Orthorhombic InCu3O2 from first principles

The starting structure is that of Cu2O (Pn-3m), with 1/4 of the Cu replaced by In in one ordered arrangement.

How was it computed?
r2SCAN: meta-GGA DFT (our DFT code), gave the structure
PBEsol: plane-wave DFT (our DFT code), relaxed for itself
SevenNet-l3i5: machine-learned potential, relaxed for itself
HSE06: hybrid DFT (our DFT code), relaxed for itself

Computing times, on virtual CPUs of a shared AMD EPYC server
Method | k-points | One run
r2SCAN (our DFT code) | 6×6×6 | 66 s on 1 CPU
PBEsol (our DFT code) | 6×6×6 | 45 s on 1 CPU
OFR2 (VASP) | 6×6×6 | not given
r2SCAN+rVV10 (our DFT code) | 6×6×6 | 44 s on 1 CPU
HSE06 (our DFT code) | 6×6×6 | 71 s on 8 CPUs
SevenNet-l3i5 | n/a | under 1 s on 1 CPU
One run is the wall time to compute the 12-atom cell from scratch, at fixed geometry with those k-points, plus any analysis of its bands, orbitals and charges, which differs between methods.

HSE06 tends to make a metal's bands too wide and its moments too large, so a GGA is often nearer to measurement. The density of states is a broadened average over interpolated bands, and can be 20% or more from the value at the Fermi level itself.

What does the calculation predict?
Method | Formation energy (eV/atom) | Bulk modulus (GPa) | Density of states within 0.4 eV of E_F (states/eV per atom) | Shear modulus (GPa)
r2SCAN | −0.498 | n/a | 0.12 | n/a
PBEsol | −0.402 | 94 | 0.14 | 4
SevenNet-l3i5 | −0.459 | 75 | n/a | 10
HSE06 | −0.460 | 85 | 0.05 | 9

What is known of its stability?
At 0 K, PBEsol finds it unstable, with imaginary vibration at the zone centre (down to 26i cm⁻¹), though HSE06 finds no imaginary vibration at the zone centre.

Where are the atoms?
The crystal is orthorhombic (Ibam). Its primitive cell in extended XYZ format, in Å:
12
Lattice="-3.5087 4.3662 2.9499 3.5087 -4.3662 2.9499 3.5087 4.3662 -2.9499" pbc="T T T"
O 1.413 5.526 0
O 1.413 3.206 2.95
O 2.096 1.16 0
O 2.096 -1.16 2.95
Cu 1.754 -2.183 1.475
Cu 0 4.366 0
Cu -1.754 2.183 1.475
Cu 1.754 2.183 1.475
Cu 1.754 2.183 -1.475
Cu 3.509 0 0
In 0 0 2.95
In 0 0 0